In3Al3N5Sb (P3m1)

In3Al3N5Sb was derived from In3Al3P5Sb (P3m1; itself made from InP by substitution) by replacing P by N.

Structure relaxed by r2SCAN in the program VASP. Relaxed separately: PBEsol (VASP) and the machine-learned potential PET-MAD-S 1.6.

Computing times, on virtual CPUs of a shared Intel Xeon server
Method | k-points | One run
r2SCAN (VASP) | 10×10×2 | 5.7 min on 4 CPUs
PBEsol (VASP) | 10×10×2 | 3.7 min on 1 CPU
HSE06 (VASP) | 10×10×2 | 33 min on 16 CPUs
PET-MAD-S 1.6 | n/a | under 1 s on 1 CPU
One run is the wall time to compute the 12-atom cell from scratch, at fixed geometry with those k-points, plus any analysis of its bands, orbitals and charges, which differs between methods. HSE06 (VASP) takes its exact exchange from every second k-point along each axis.

An atom moved by 1.2 Å as the cell relaxed, so its bonds may not be those that it was built with. The cell's proportions changed by 24% as it relaxed. Optical values are for the mean permittivity over polarisations, from direct transitions, broadened by 0.1 eV or more, and lack excitons, local fields and phonons. They have a k-mesh of their own (14×14×4), which can leave them a few per cent off. Free electrons have Gaussian fillings of 0.2 eV here, and an assumed damping of 0.1 eV. In tests on known metals, the reflectance of orange or red light was typically 5 points off, but up to 30 in coloured ones such as copper and gold. In tests on known crystals, the index and extinction at 193 nm were typically 0.1 off, and at times 0.6.

The crystal is trigonal, P3m1 (No. 156), with a = 3.248 Å, c = 20.229 Å. Its sites are Al 1b (1/3, 2/3, 0.1395), 1c (2/3, 1/3, 0.2626), 1b (1/3, 2/3, 0.7156); N 1a (0, 0, 0.1120), 1b (1/3, 2/3, 0.2333), 1a (0, 0, 0.6889), 1b (1/3, 2/3, 0.8079), 1c (2/3, 1/3, 0.9584); In 1a (0, 0, 0.0033), 1a (0, 0, 0.5785), 1c (2/3, 1/3, 0.8523); Sb 1c (2/3, 1/3, 0.3977).

Formation energy (eV/atom): r2SCAN gives −0.643, PBEsol gives −0.545, PET-MAD-S 1.6 gives −0.636
Volume per atom (Å³): r2SCAN gives 15.40, PBEsol gives 15.14, PET-MAD-S 1.6 gives 15.38
Reflectance at 589 nm (%): r2SCAN gives 34.9, PBEsol gives 28.6
Refractive index at 589 nm: r2SCAN gives 1.43, PBEsol gives 1.87
Extinction coefficient at 193 nm: r2SCAN gives 1.45, PBEsol gives 1.46

It has no band gap in r2SCAN, and the states at the Fermi level are mainly Sb p, In s and In p. It has none in HSE06 either.

At 0 K, PET-MAD-S 1.6 finds it unstable against strain.